Relaxed structures from a DFT study of interstitial Mo in ZrO2 (P21/c)

They can include metastable forms and reference structures, such as a clean host or a free molecule. Learned potentials proposed many of the starting structures, and made any amorphous part.

A periodic cell (MoO48Zr24, charge +4, net moment 2 μB), relaxed in DD-RSH-CAM:
73
Lattice="6.0144 -5.2253 -5.2696 6.0144 5.2253 -5.2696 3.4302 0 10.5104" pbc="T T T"
O 8.561 0.999 -7.118
Zr 10.201 -0.176 -6.773
Zr 7.342 -2.764 -6.373
Zr 7.338 2.431 -6.361
O 8.999 -1.618 -5.968
O 10.974 1.364 -5.385
O 6.251 -1.268 -5.17
O 11.393 -1.191 -5.128
O 6.202 3.972 -5.108
O 8.183 1.704 -4.516
O 8.122 -3.548 -4.429
Zr 9.89 -2.223 -4.149
Zr 9.907 2.652 -4.12
Zr 7.017 0.225 -3.815
Zr 6.706 -5.04 -3.654
Zr 12.182 0.215 -3.728
O 8.658 -0.878 -3.38
O 5.439 1.321 -2.849
O 5.299 -3.89 -2.733
O 10.57 1.229 -2.749
O 5.911 -1.424 -2.589
O 10.95 -1.477 -2.471
O 5.772 3.886 -2.484
O 7.67 -4.359 -1.861
Zr 4.469 -0.213 -1.893
O 7.699 0.915 -1.872
O 12.909 0.912 -1.871
Zr 9.394 -0.218 -1.492
Zr 14.578 -0.211 -1.532
O 2.63 0.836 -1.532
Zr 6.585 -2.889 -1.122
Zr 6.551 2.419 -1.128
O 8.206 3.529 -0.802
O 8.175 -1.676 -0.735
O 2.981 -1.493 -0.652
O 4.832 1.4 -0.284
O 10.085 1.28 -0.13
O 10.526 -1.264 0.151
O 5.159 -1.054 0.173
Mo 3.332 0.209 0.381
O 7.231 1.728 0.745
O 12.428 1.688 0.742
O 7.301 -3.523 0.769
Zr 8.997 -2.388 1.113
Zr 8.982 2.813 1.1
Zr 6.196 0.22 1.55
Zr 11.214 0.247 1.533
O 2.544 -0.917 1.8
O 7.781 -0.921 1.88
O 12.901 -0.896 1.892
O 7.803 4.291 1.882
O 4.257 1.059 2.095
O 9.764 -3.883 2.505
O 9.633 1.355 2.494
O 4.871 -1.439 2.777
O 10.084 -1.324 2.762
O 10.128 3.901 2.755
O 6.718 0.916 3.414
Zr 3.405 -0.245 3.76
Zr 8.542 -0.204 3.751
Zr 5.652 -2.865 4.156
Zr 5.697 2.463 4.285
O 7.334 -1.697 4.466
O 7.343 3.545 4.544
O 9.239 -3.931 5.142
O 4.096 1.27 5.072
O 9.256 1.294 5.096
O 4.501 -1.261 5.408
O 6.394 1.708 6.157
Zr 8.109 -2.445 6.271
Zr 8.089 2.856 6.383
Zr 5.16 0.167 6.761
O 6.905 -0.924 7.055

A periodic cell (MoO48Zr24, charge +2), relaxed in DD-RSH-CAM:
73
Lattice="6.0144 -5.2253 -5.2696 6.0144 5.2253 -5.2696 3.4302 0 10.5104" pbc="T T T"
O 8.61 1.041 -7.191
Zr 10.207 -0.203 -6.789
Zr 7.376 -2.849 -6.41
Zr 7.346 2.417 -6.364
O 8.989 -1.636 -5.965
O 10.962 1.298 -5.404
O 6.225 -1.285 -5.137
O 11.374 -1.23 -5.127
O 6.161 3.945 -5.116
O 8.167 1.572 -4.606
O 8.296 -3.775 -4.526
Zr 9.866 -2.261 -4.153
Zr 9.818 2.629 -4.18
Zr 6.925 0.208 -3.763
Zr 6.777 -5.046 -3.703
Zr 12.146 0.227 -3.733
O 8.583 -0.955 -3.349
O 5.322 -3.889 -2.766
O 5.392 1.334 -2.811
O 10.588 1.333 -2.726
O 5.817 -1.36 -2.546
O 10.944 -1.321 -2.495
O 5.736 3.897 -2.478
O 2.616 1.015 -1.968
O 7.692 -4.239 -1.918
O 7.747 0.998 -1.929
O 12.922 0.973 -1.907
Zr 4.29 -0.19 -1.68
Zr 9.388 -0.212 -1.507
Zr 14.545 -0.223 -1.535
Zr 6.511 -2.816 -1.112
Zr 6.529 2.412 -1.129
O 8.141 -1.624 -0.724
O 8.12 3.621 -0.676
O 2.934 -1.433 -0.551
O 4.951 1.316 -0.171
O 10.102 1.289 -0.138
O 10.509 -1.272 0.124
O 5.292 -1.191 0.111
O 7.303 -3.552 0.722
O 12.458 1.637 0.665
O 7.361 1.699 0.686
Mo 3.733 -0.01 0.954
Zr 8.991 -2.405 1.093
Zr 9.003 2.847 1.108
Zr 11.213 0.23 1.508
Zr 6.27 0.268 1.537
O 7.794 -0.981 1.917
O 12.86 -0.95 1.891
O 7.754 4.273 1.908
O 2.359 -1.113 2.016
O 4.504 1.367 2.396
O 9.68 -3.896 2.479
O 9.674 1.338 2.49
O 4.75 -1.192 2.565
O 10.122 -1.351 2.768
O 10.101 3.899 2.756
O 6.896 0.969 3.37
Zr 3.296 -0.219 3.794
Zr 8.578 -0.229 3.752
Zr 5.649 2.402 4.143
Zr 5.657 -2.845 4.166
O 7.289 -1.644 4.502
O 7.275 3.575 4.516
O 9.284 -3.937 5.125
O 4.075 1.284 5.106
O 9.248 1.287 5.095
O 4.509 -1.277 5.347
O 6.424 1.648 5.961
Zr 8.096 -2.401 6.326
Zr 8.051 2.83 6.351
Zr 5.197 0.227 6.76
O 6.834 -1.011 7.138

A periodic cell (MoO48Zr24, charge +5, atomic moments summing to 0.9 μB), relaxed in r2SCAN:
73
Lattice="6.0144 -5.2253 -5.2696 6.0144 5.2253 -5.2696 3.4302 0 10.5104" pbc="T T T"
O 8.524 0.971 -7.059
Zr 10.181 -0.182 -6.749
Zr 7.306 -2.732 -6.399
Zr 7.304 2.434 -6.358
O 9.026 -1.692 -5.998
O 10.95 1.326 -5.359
O 6.279 -1.256 -5.194
O 11.424 -1.223 -5.143
O 6.251 3.993 -5.112
O 8.114 -3.601 -4.463
O 8.156 1.764 -4.47
Zr 9.93 -2.225 -4.129
Zr 9.929 2.642 -4.106
Zr 7.02 0.23 -3.816
Zr 12.178 0.207 -3.717
Zr 6.624 -5.04 -3.604
O 8.687 -0.866 -3.421
O 5.433 1.341 -2.819
O 5.242 -3.867 -2.696
O 10.547 1.233 -2.719
O 5.954 -1.436 -2.623
O 11.001 -1.462 -2.487
O 5.777 3.884 -2.477
O 7.646 -4.375 -1.852
Zr 4.515 -0.237 -1.912
O 7.673 0.859 -1.827
O 12.887 0.878 -1.823
Zr 9.409 -0.22 -1.481
Zr 14.595 -0.201 -1.531
O 2.595 0.802 -1.502
Zr 6.564 -2.874 -1.097
Zr 6.568 2.42 -1.124
O 8.24 3.493 -0.869
O 8.205 -1.719 -0.777
O 3.011 -1.479 -0.664
O 4.796 1.333 -0.229
O 10.051 1.279 -0.108
O 10.559 -1.256 0.134
O 5.213 -1.094 0.119
Mo 3.278 0.226 0.326
O 7.268 -3.482 0.814
O 12.392 1.738 0.788
O 7.193 1.773 0.787
Zr 9.008 -2.39 1.104
Zr 8.993 2.81 1.102
Zr 6.185 0.199 1.548
Zr 11.201 0.25 1.533
O 2.577 -0.886 1.729
O 7.812 -0.885 1.835
O 7.842 4.335 1.837
O 12.936 -0.845 1.851
O 4.233 1.068 2.108
O 9.737 -3.877 2.519
O 9.598 1.367 2.523
O 4.903 -1.422 2.743
O 10.109 -1.31 2.736
O 10.169 3.904 2.741
O 6.681 0.865 3.454
Zr 8.534 -0.186 3.748
Zr 3.422 -0.224 3.755
Zr 5.639 -2.857 4.157
Zr 5.703 2.467 4.28
O 7.356 -1.729 4.419
O 7.394 3.498 4.497
O 4.072 1.274 5.085
O 9.221 1.302 5.126
O 9.221 -3.925 5.173
O 4.527 -1.259 5.376
O 6.364 1.751 6.207
Zr 8.103 -2.438 6.262
Zr 8.092 2.846 6.386
Zr 5.15 0.166 6.749
O 6.922 -0.892 7.024

A periodic cell (MoO48Zr24, charge +5, atomic moments summing to 0.9 μB), relaxed in r2SCAN:
73
Lattice="6.0144 -5.2253 -5.2696 6.0144 5.2253 -5.2696 3.4302 0 10.5104" pbc="T T T"
O 8.559 0.868 -7.074
Zr 10.3 -0.22 -6.786
Zr 7.476 -2.809 -6.343
Zr 7.453 2.406 -6.337
O 9.109 -1.731 -6.056
O 11.028 1.265 -5.37
O 11.401 -1.303 -5.156
O 6.198 -1.193 -5.148
O 6.28 4.072 -5.107
O 7.973 -3.475 -4.437
O 8.16 1.74 -4.442
Zr 9.871 2.813 -4.152
Zr 9.827 -2.426 -4.143
Zr 4.687 2.833 -4.101
Zr 12.027 0.119 -3.779
Zr 6.931 0.243 -3.732
O 8.648 -0.885 -3.471
O 5.365 -3.888 -2.804
O 5.329 1.334 -2.727
O 10.511 1.312 -2.719
O 11.002 -1.357 -2.573
O 5.819 -1.353 -2.513
O 5.837 3.869 -2.487
O 2.471 0.84 -1.834
O 7.671 0.877 -1.835
O 12.834 0.989 -1.844
O 7.659 -4.361 -1.686
Zr 9.395 -0.175 -1.627
Zr 4.269 -0.197 -1.518
Zr 6.443 -2.779 -1.139
Zr 6.479 2.361 -1.088
Zr 11.346 2.424 -0.983
O 8.213 -1.719 -0.866
O 3.123 -1.728 -0.787
O 8.214 3.455 -0.772
O 4.876 1.244 -0.096
O 9.963 1.252 -0.073
O 10.679 -1.177 -0.006
O 5.445 -1.29 0.121
Zr 9.236 -2.374 0.712
O 7.23 1.644 0.832
O 12.369 1.762 0.77
O 7.317 -3.418 1.112
Zr 8.889 2.796 1.141
Zr 6.011 0.179 1.534
Zr 11.284 0.259 1.525
Zr 0.981 0.147 1.658
O 12.927 -0.894 1.844
O 2.672 -0.884 1.874
O 7.733 4.303 1.894
O 7.728 -1.138 1.961
O 9.52 -3.942 2.391
O 4.5 1.31 2.505
O 9.656 1.291 2.531
O 9.944 -1.511 2.734
O 10.133 3.84 2.749
O 4.956 -1.38 2.78
Mo 7.999 -2.838 2.943
O 6.866 0.85 3.421
Zr 3.369 -0.235 3.765
Zr 8.639 -0.03 3.784
Zr 8.637 4.839 3.762
Zr 5.728 2.383 4.074
O 7.302 -1.728 4.352
O 7.397 3.474 4.468
O 8.956 -3.683 4.731
O 4.14 1.27 5.073
O 9.254 1.376 5.173
O 4.485 -1.272 5.414
O 6.379 1.756 6.065
Zr 8.146 -2.39 6.377
Zr 5.277 0.192 6.767
O 6.948 -0.882 7.019

A periodic cell (MoO48Zr24, charge +3, atomic moments summing to 0.9 μB), relaxed in r2SCAN:
73
Lattice="6.0144 -5.2253 -5.2696 6.0144 5.2253 -5.2696 3.4302 0 10.5104" pbc="T T T"
O 8.551 0.855 -7.066
Zr 10.297 -0.219 -6.784
Zr 7.447 -2.832 -6.361
Zr 7.429 2.392 -6.351
O 9.1 -1.739 -6.071
O 11.02 1.27 -5.372
O 11.403 -1.288 -5.152
O 6.217 -1.201 -5.14
O 6.267 4.074 -5.12
O 7.982 -3.478 -4.442
O 8.148 1.747 -4.439
Zr 9.831 -2.413 -4.152
Zr 9.867 2.82 -4.152
Zr 12.059 0.159 -3.753
Zr 6.938 0.24 -3.737
O 8.66 -0.874 -3.48
O 5.362 -3.886 -2.797
O 5.338 1.332 -2.733
O 10.509 1.327 -2.745
O 10.997 -1.353 -2.57
O 5.834 -1.353 -2.505
O 5.832 3.869 -2.493
O 2.496 0.844 -1.82
O 7.679 0.875 -1.834
O 12.807 0.864 -1.78
O 7.656 -4.37 -1.704
Zr 9.416 -0.181 -1.602
Zr 4.268 -0.207 -1.515
Zr 6.47 -2.783 -1.122
Zr 6.486 2.365 -1.091
Zr 11.466 2.415 -1.033
O 8.23 -1.729 -0.888
O 3.109 -1.736 -0.788
O 8.21 3.464 -0.789
O 4.884 1.256 -0.105
O 10.002 1.264 -0.102
O 10.672 -1.184 0.013
O 5.433 -1.283 0.118
Zr 9.18 -2.397 0.802
O 7.247 1.653 0.803
O 12.373 1.765 0.807
O 7.327 -3.43 1.083
Zr 8.933 2.787 1.117
Zr 6.034 0.192 1.537
Zr 11.265 0.25 1.507
Zr 0.965 0.157 1.641
O 12.93 -0.894 1.837
O 7.713 -1.054 1.927
O 2.654 -0.883 1.862
O 7.746 4.28 1.861
O 9.579 -4.006 2.391
O 4.481 1.324 2.497
O 9.652 1.279 2.516
O 9.945 -1.509 2.734
O 10.133 3.808 2.741
O 4.942 -1.357 2.769
Mo 8.032 -2.802 3.012
O 6.86 0.909 3.401
Zr 8.596 4.863 3.73
Zr 3.382 -0.238 3.764
Zr 8.594 -0.076 3.771
Zr 5.69 2.396 4.092
O 7.24 -1.618 4.459
O 7.399 3.449 4.463
O 8.952 -3.694 4.773
O 4.141 1.259 5.07
O 9.248 1.359 5.164
O 4.492 -1.28 5.401
O 6.387 1.739 6.072
Zr 8.13 -2.366 6.383
Zr 8.114 2.827 6.391
Zr 5.239 0.19 6.766
O 6.938 -0.883 7.073
